Relaxed structures: Ti2Se3

In Ti2Se3, every Ti atom was replaced by Mn, Fe, Co or Ni. Each began in the structure of Ti2Se3, and the atoms and the lattice relaxed within its symmetry.

Ti2Se3 (P21/m), relaxed in PBEsol (VASP):
{"group": "P2_1/m", "cell": {"a": 6.34, "b": 3.504, "c": 9.032, "beta": 104.02}, "sites": [["Se", "2e", 0.0207, 0.25, 0.3358], ["Se", "2e", 0.2594, 0.25, 0.9946], ["Se", "2e", 0.4791, 0.25, 0.6839], ["Ti", "2e", 0.1271, 0.75, 0.1496], ["Ti", "2e", 0.2808, 0.75, 0.499]]}

Mn2Se3 (P21/m), spin-polarized, relaxed in PBEsol (VASP):
{"group": "P2_1/m", "cell": {"a": 6.173, "b": 3.477, "c": 8.456, "beta": 103.17}, "sites": [["Mn", "2e", 0.1337, 0.75, 0.1625], ["Mn", "2e", 0.2888, 0.75, 0.5064], ["Se", "2e", 0.0304, 0.25, 0.3446], ["Se", "2e", 0.2419, 0.25, 0.9966], ["Se", "2e", 0.4751, 0.25, 0.6856]]}

Co2Se3 (P21/m), relaxed in PBEsol (VASP):
{"group": "P2_1/m", "cell": {"a": 5.938, "b": 3.504, "c": 7.966, "beta": 101.74}, "sites": [["Co", "2e", 0.1378, 0.75, 0.1817], ["Co", "2e", 0.2845, 0.75, 0.5129], ["Se", "2e", 0.0385, 0.25, 0.3491], ["Se", "2e", 0.2207, 0.25, 0.0057], ["Se", "2e", 0.4652, 0.25, 0.6791]]}

Ni2Se3 (P21/m), relaxed in PBEsol (VASP):
{"group": "P2_1/m", "cell": {"a": 6.063, "b": 3.586, "c": 7.894, "beta": 102.4}, "sites": [["Ni", "2e", 0.1478, 0.75, 0.1715], ["Ni", "2e", 0.2783, 0.75, 0.5136], ["Se", "2e", 0.0454, 0.25, 0.3493], ["Se", "2e", 0.2264, 0.25, 0.9933], ["Se", "2e", 0.4631, 0.25, 0.6811]]}

Ni2Se3 (P21/m), held on the lattice of Ti2Se3, relaxed in r2SCAN (VASP):
{"group": "P2_1/m", "cell": {"a": 6.497, "b": 3.61, "c": 9.089, "beta": 104.44}, "sites": [["Ni", "2e", 0.1219, 0.75, 0.1718], ["Ni", "2e", 0.2731, 0.75, 0.5069], ["Se", "2e", 0.0327, 0.25, 0.355], ["Se", "2e", 0.2032, 0.25, 0.0248], ["Se", "2e", 0.4806, 0.25, 0.6504]]}

Ni2Se3 (P21/m), held on the lattice of Ti2Se3, relaxed in PBEsol (VASP):
{"group": "P2_1/m", "cell": {"a": 6.34, "b": 3.504, "c": 9.032, "beta": 104.03}, "sites": [["Ni", "2e", 0.1217, 0.75, 0.18], ["Ni", "2e", 0.2729, 0.75, 0.5061], ["Se", "2e", 0.0285, 0.25, 0.3551], ["Se", "2e", 0.2039, 0.25, 0.0264], ["Se", "2e", 0.4799, 0.25, 0.6543]]}
